Cu4ScGa3O8 (P-3m1)

Cu4ScGa3O8 was built from Cu4InGa3O8 (P-3m1; itself made from CuGaO2 by substitution) by replacing In by Sc.

Quantum ESPRESSO relaxed the cell in PBE, with GBRV 1.5 ultrasoft PBE pseudopotentials, cutoffs of 50 Ry for the orbitals and 400 Ry for the density, and Gaussian smearing of 0.02 eV. That geometry also served for r2SCAN (GPAW). A copy was also relaxed with the machine-learned potential MACE-MPA-0.

Computing times, on virtual CPUs of a shared server
Method | k-points | One run
PBE (Quantum ESPRESSO) | 9×9×1 | 3.7 min on 8 CPUs
r2SCAN (GPAW) | 9×9×1 | not given
MACE-MPA-0 | n/a | under 1 s on 1 CPU
One run is the wall time to compute the 16-atom cell from scratch, at fixed geometry with those k-points, plus any analysis of its bands, orbitals and charges, which differs between methods.

Property | Method and value
Band gap (eV) | PBE gives 0.80, r2SCAN gives 1.06
Formation energy (eV/atom) | PBE gives −1.550, MACE-MPA-0 gives −1.710
Volume per atom (Å³) | PBE gives 11.78, MACE-MPA-0 gives 11.96
Bulk modulus (GPa) | MACE-MPA-0 gives 124
Harmonic-mean electron mass (m_e) | PBE gives 0.502

In PBE the gap is indirect; the valence edge is mainly Cu d; the conduction edge is mainly Cu d, Ga s and O s.

At 0 K, MACE-MPA-0 finds no imaginary vibration in a supercell of 64 atoms.

data_Cu4ScGa3O8
_symmetry_space_group_name_H-M 'P-3m1'
_symmetry_Int_Tables_number 164
_cell_length_a 3.072
_cell_length_b 3.072
_cell_length_c 23.071
_cell_angle_alpha 90
_cell_angle_beta 90
_cell_angle_gamma 120
loop_
_atom_site_label
_atom_site_fract_x
_atom_site_fract_y
_atom_site_fract_z
O1 0.3333 0.6667 0.2083
O2 0.6667 0.3333 0.4567
O3 0.3333 0.6667 0.0473
O4 0.6667 0.3333 0.2949
Cu1 0.6667 0.3333 0.3758
Cu2 0.3333 0.6667 0.1273
Ga1 0 0 0.2516
Ga2 0 0 0.5
Sc1 0 0 0

Sc has 6 O at 2.08 Å; Ga has 6 O at 2.04 Å.